Relaxed structures: SrSi2

In SrSi2, one Si atom in 16 was replaced by Ga or Pb. All runs used one cell of 24 atoms, in which the atoms and the lattice relaxed.

SrSi2 (P4132), relaxed in LDA (VASP):
{"group": "P4_132", "cell": {"a": 6.447}, "sites": [["Si", "8c", 0.0764, 0.0764, 0.0764], ["Sr", "4a", 0.125, 0.625, 0.875]]}

Ga substituting for Si in SrSi2 (P4132), 1 in 16, relaxed in r2SCAN (VASP):
{"group": "R3", "cell": {"a": 9.281, "c": 22.616}, "sites": [["Ga", "3a", 0, 0, 0.6611], ["Si", "3a", 0, 0, 0.1641], ["Si", "3a", 0, 0, 0.4623], ["Si", "3a", 0, 0, 0.9595], ["Si", "9b", 0.0519, 0.4506, 0.6122], ["Si", "9b", 0.0558, 0.4472, 0.1123], ["Si", "9b", 0.1094, 0.3821, 0.347], ["Si", "9b", 0.1148, 0.3863, 0.8467], ["Sr", "3a", 0, 0, 0.3136], ["Sr", "3a", 0, 0, 0.8111], ["Sr", "9b", 0.0013, 0.7502, 0.5626], ["Sr", "9b", 0.083, 0.6686, 0.7287]]}

Ga substituting for Si in SrSi2 (P4132), 1 in 16, relaxed in PBEsol (GPAW):
{"group": "R3", "cell": {"a": 9.23, "c": 22.484}, "sites": [["Ga", "3a", 0, 0, 0.6599], ["Si", "3a", 0, 0, 0.1634], ["Si", "3a", 0, 0, 0.4632], ["Si", "3a", 0, 0, 0.9602], ["Si", "9b", 0.051, 0.4517, 0.6124], ["Si", "9b", 0.055, 0.4482, 0.1126], ["Si", "9b", 0.1096, 0.3799, 0.3468], ["Si", "9b", 0.1158, 0.3854, 0.8464], ["Sr", "3a", 0, 0, 0.3134], ["Sr", "3a", 0, 0, 0.8113], ["Sr", "9b", 0.0009, 0.7497, 0.5625], ["Sr", "9b", 0.0829, 0.6686, 0.7287]]}

Pb substituting for Si in SrSi2 (P4132), 1 in 16, relaxed in r2SCAN (VASP):
{"group": "R3", "cell": {"a": 9.386, "c": 22.844}, "sites": [["Pb", "3a", 0, 0, 0.661], ["Si", "3a", 0, 0, 0.1628], ["Si", "3a", 0, 0, 0.464], ["Si", "3a", 0, 0, 0.9604], ["Si", "9b", 0.0549, 0.4554, 0.6116], ["Si", "9b", 0.0556, 0.274, 0.4486], ["Si", "9b", 0.0914, 0.3561, 0.3494], ["Si", "9b", 0.117, 0.3864, 0.8468], ["Sr", "3a", 0, 0, 0.3082], ["Sr", "3a", 0, 0, 0.8152], ["Sr", "9b", 0.0814, 0.6682, 0.7273], ["Sr", "9b", 0.0833, 0.6751, 0.2258]]}

Pb substituting for Si in SrSi2 (P4132), 1 in 16, relaxed in PBEsol (GPAW):
{"group": "R3", "cell": {"a": 9.323, "c": 22.694}, "sites": [["Pb", "3a", 0, 0, 0.6619], ["Si", "3a", 0, 0, 0.1616], ["Si", "3a", 0, 0, 0.4645], ["Si", "3a", 0, 0, 0.9612], ["Si", "9b", 0.0543, 0.4555, 0.6114], ["Si", "9b", 0.0575, 0.2754, 0.449], ["Si", "9b", 0.0924, 0.3552, 0.3491], ["Si", "9b", 0.1186, 0.386, 0.8464], ["Sr", "3a", 0, 0, 0.3072], ["Sr", "3a", 0, 0, 0.8162], ["Sr", "9b", 0.0807, 0.6675, 0.7274], ["Sr", "9b", 0.0846, 0.6765, 0.226]]}

Pb substituting for Si in SrSi2 (P4132), 1 in 16, relaxed in LDA (VASP):
{"group": "R3", "cell": {"a": 9.247, "c": 22.508}, "sites": [["Pb", "3a", 0, 0, 0.6613], ["Si", "3a", 0, 0, 0.1608], ["Si", "3a", 0, 0, 0.4652], ["Si", "3a", 0, 0, 0.9615], ["Si", "9b", 0.0541, 0.4563, 0.6115], ["Si", "9b", 0.0577, 0.4491, 0.1162], ["Si", "9b", 0.0911, 0.3523, 0.3494], ["Si", "9b", 0.1197, 0.3856, 0.8463], ["Sr", "3a", 0, 0, 0.3058], ["Sr", "3a", 0, 0, 0.8163], ["Sr", "9b", 0.0802, 0.6675, 0.7272], ["Sr", "9b", 0.0859, 0.6785, 0.2258]]}
